Orthorhombic EuDyRh2As4 from first principles

The starting structure is that of DyNiGe2 (Immm), with the Dy on one of its sites replaced by Eu, Ni replaced by Rh, and Ge replaced by As.

Method
VASP relaxed the atoms and the lattice in PBE+U, with PBE PAW potentials (As, Rh_pv, Eu, Dy_3), a 520 eV cutoff, Gaussian smearing of 0.1 eV, U = 6 eV on Eu f and 6×6×6 k-points along the computed cell's own vectors. The spins are collinear and spin–orbit coupling is left out, so no moment has an orbital part. An atom's moment is the part within a sphere round it, so the atoms' moments needn't add up to the cell's. In a test, a search of spin orders like the one below ended with antiparallel spins for three in four known antiferromagnets, and with parallel ones for seven in eight ferromagnets.

Computing times, on virtual CPUs of a shared server
Method | k-points | Work | Runs | Total CPU time
PBE+U (VASP) | 6×6×6 | 1 cell of 16 atoms, relaxed | 7 | 31 h
A total includes any relaxation, mostly from another method's geometry, and further runs for band edges, spin states, other properties or references, whose cells and meshes can differ.

The 4f electrons of Dy are frozen in the core, as in Dy³⁺, so no computed moment includes theirs. By Hund's rules the free ion has 10 μB, from spin and orbit together, and a crystal's field can lower that. The PBE+U formation energy is against the pure elements, each relaxed by the same method, and has no fitted corrections. In a test on known compounds, such values lay typically 0.05 eV per atom from measured enthalpies, and over 0.18 in one case of ten. It doesn't show whether the crystal is stable against other compounds.

Results
Net spin moment of the 16-atom cell, without the 4f electrons of Dy: PBE+U gives 0.00 μB
Formation energy: PBE+U gives −0.899 eV/atom
Volume: PBE+U gives 20.05 Å³ per atom

In PBE+U the state given has antiparallel spins that cancel, and no gap or one of under 0.1 eV. Its spins started with sizes of 7 μB on Eu. The crystal was first relaxed from a start with parallel spins, and one other pattern of signs was then tried at that geometry. That lay 2 meV per atom of Eu below the first state, so it was relaxed in its turn and is the one given. The first had parallel spins, with a net moment of 13.96 μB for this cell. So small a difference leaves the true order open. The relaxation kept the symmetry of the atoms and their starting spins. Any distortions of under 0.02 Å were then averaged out.

Structure
The crystal is orthorhombic (Immm). Its 16-atom cell in extended XYZ format, in Å:
16
Lattice="-4.4297 0 0 0 8.6353 0 2.2148 -4.3177 -8.3859" pbc="T T T"
As -2.215 5.645 -3.396
As 0 4.318 -1.231
As 0 -1.328 -4.99
As 0 1.328 -4.99
As -2.215 2.99 -3.396
As -2.215 4.318 -7.073
As -2.215 0 -7.155
As 0 0 -1.313
Rh 0 2.212 -2.628
Rh -2.215 -2.105 -5.758
Rh -2.215 2.105 -5.758
Rh 0 6.423 -2.628
Eu -2.215 2.203 0
Eu -2.215 6.432 0
Dy -2.215 0 -3.348
Dy 0 4.318 -5.038

Spin moments in μB, without the 4f electrons of Dy, in the same order of atoms:
PBE+U: 0.00 0.00 0.00 0.00 0.00 0.00 0.00 0.00 −0.01 −0.01 0.01 0.01 6.72 −6.72 0.00 0.00